Orthorhombic Ba4Mg2CuAuSn4 from first principles

This crystal was modelled from Ba2MgAuSn2 (P-6m2) by replacing 50% of the Au by Cu in an ordered pattern.

Structure relaxed by r2SCAN in our DFT code. Relaxed separately: the hybrid HSE06 (our DFT code) and PBEsol (our DFT code).

Computing times, on virtual CPUs of a shared AMD EPYC server
Method | k-points | One run
r2SCAN (our DFT code) | 6×6×6 | 3.6 min on 2 CPUs
PBEsol (our DFT code) | 6×6×6 | 3.1 min on 1 CPU
r2SCAN+SOC (our DFT code) | 6×6×6 | 2.1 min on 8 CPUs
HSE06 (our DFT code) | 6×6×6 | 1.7 min on 16 CPUs
HSEsol (our DFT code) | 6×6×6 | 1.7 min on 16 CPUs
One run is the wall time to compute the 12-atom cell from scratch, at fixed geometry with those k-points, plus any analysis of its bands, orbitals and charges, which differs between methods.

HSE06 tends to make a metal's bands too wide and its moments too large, so a GGA is often nearer to measurement. The density of states is a broadened average over interpolated bands, and can be 20% or more from the value at the Fermi level itself.

Property | r2SCAN | HSE06 | PBEsol
Formation energy (eV/atom) | −0.600 | −0.565 | −0.524
Volume per atom (Å³) | 33.32 | 33.45 | 31.57
Bulk modulus (GPa) | n/a | n/a | 33
Density of states within 0.4 eV of E_F (states/eV per atom) | 0.69 | 0.60 | 0.78
Shear modulus (GPa) | n/a | n/a | 15
Debye temperature from elasticity (K) | n/a | n/a | 168

It has no band gap in r2SCAN. It has none in HSE06 or HSEsol either. GAM in the program VASP has no result, as it relaxes the crystal to another structure.

At 0 K, r2SCAN finds no imaginary vibration at the zone centre, though the machine-learned potential MACE-MPA-0 finds a vibration that is very soft or unstable. Its r2SCAN energy of mixing from Ba2MgAuSn2 and Ba2MgCuSn2 in the P-6m2 structure is −3 meV/atom.

{"space_group": "Imm2 (No. 44)", "abc_angstrom": [4.779, 20.084, 8.332], "angles": [90, 90, 90], "sites": [["Mg", "4d", 0, 0.2511, 0.6662], ["Sn", "2b", 0.5, 0, 0.18], ["Sn", "2a", 0, 0, 0.653], ["Sn", "4d", 0, 0.2502, 0.3341], ["Ba", "4d", 0, 0.38, 0.0016], ["Ba", "4d", 0, 0.1156, 0.9977], ["Cu", "2a", 0, 0, 0.3307], ["Au", "2b", 0, 0.5, 0.3372]]}